Relaxed structures: SrPd5

One point defect at a time was put into SrPd5: Pd vacancy (6-fold site); Pd vacancy (8-fold site); O interstitial. The perfect cell has 36 atoms. Its lattice was held, and the atoms relaxed.

SrPd5 (P6/mmm), relaxed in LDA (VASP):
{"group": "P6/mmm", "cell": {"a": 5.309, "c": 4.317}, "sites": [["Pd", "2c", "1/3", "2/3", 0], ["Pd", "3g", 0, 0.5, 0.5], ["Sr", "1a", 0, 0, 0]]}

A neutral Pd vacancy (6-fold site) in SrPd5 (P6/mmm), 36-atom cell, relaxed in LDA (VASP):
{"group": "P-62m", "cell": {"a": 9.196, "c": 8.634}, "sites": [["Pd", "1b", 0, 0, 0.5], ["Pd", "2c", "1/3", "2/3", 0], ["Pd", "2d", "1/3", "2/3", 0.5], ["Pd", "3f", 0, 0.653, 0], ["Pd", "3g", 0, 0.6758, 0.5], ["Pd", "6i", 0, 0.8354, 0.2419], ["Pd", "12l", 0.1665, 0.667, 0.2514], ["Sr", "3f", 0, 0.3164, 0], ["Sr", "3g", 0, 0.3363, 0.5]]}

A neutral Pd vacancy (8-fold site) in SrPd5 (P6/mmm), 36-atom cell, relaxed in LDA (VASP):
{"group": "Cmmm", "cell": {"a": 9.196, "b": 15.927, "c": 8.634}, "sites": [["Pd", "2d", 0, 0, 0.5], ["Pd", "4e", 0.25, 0.25, 0], ["Pd", "4f", 0.25, 0.25, 0.5], ["Pd", "4i", 0, 0.3354, 0], ["Pd", "4j", 0, 0.3344, 0.5], ["Pd", "8o", 0.1612, 0, 0.2457], ["Pd", "8p", 0.2459, 0.0822, 0], ["Pd", "8q", 0.2486, 0.0828, 0.5], ["Pd", "16r", 0.1683, 0.3345, 0.2496], ["Sr", "4l", 0, 0.5, 0.2495], ["Sr", "8n", 0, 0.1681, 0.25]]}

A neutral O interstitial in SrPd5 (P6/mmm), 36-atom cell, relaxed in LDA (VASP):
{"group": "Amm2", "cell": {"a": 8.634, "b": 9.196, "c": 15.927}, "sites": [["O", "2a", 0, 0, 0.3853], ["Pd", "2a", 0, 0, 0.1695], ["Pd", "2a", 0, 0, 0.5135], ["Pd", "2a", 0, 0, 0.8438], ["Pd", "2b", 0.5, 0, 0.1671], ["Pd", "2b", 0.5, 0, 0.5008], ["Pd", "2b", 0.5, 0, 0.8332], ["Pd", "4d", 0, 0.2332, 0.4101], ["Pd", "4d", 0, 0.2384, 0.7461], ["Pd", "4d", 0, 0.2425, 0.0818], ["Pd", "4e", 0.5, 0.2483, 0.9175], ["Pd", "4e", 0.5, 0.2495, 0.0845], ["Pd", "4e", 0.5, 0.2498, 0.7505], ["Pd", "8f", 0.2498, 0.1666, 0.1674], ["Pd", "8f", 0.2501, 0.1644, 0.833], ["Pd", "8f", 0.2515, 0.1707, 0.5018], ["Sr", "4c", 0.2494, 0, 0.0006], ["Sr", "4c", 0.2528, 0, 0.6672], ["Sr", "4c", 0.2595, 0, 0.3341]]}
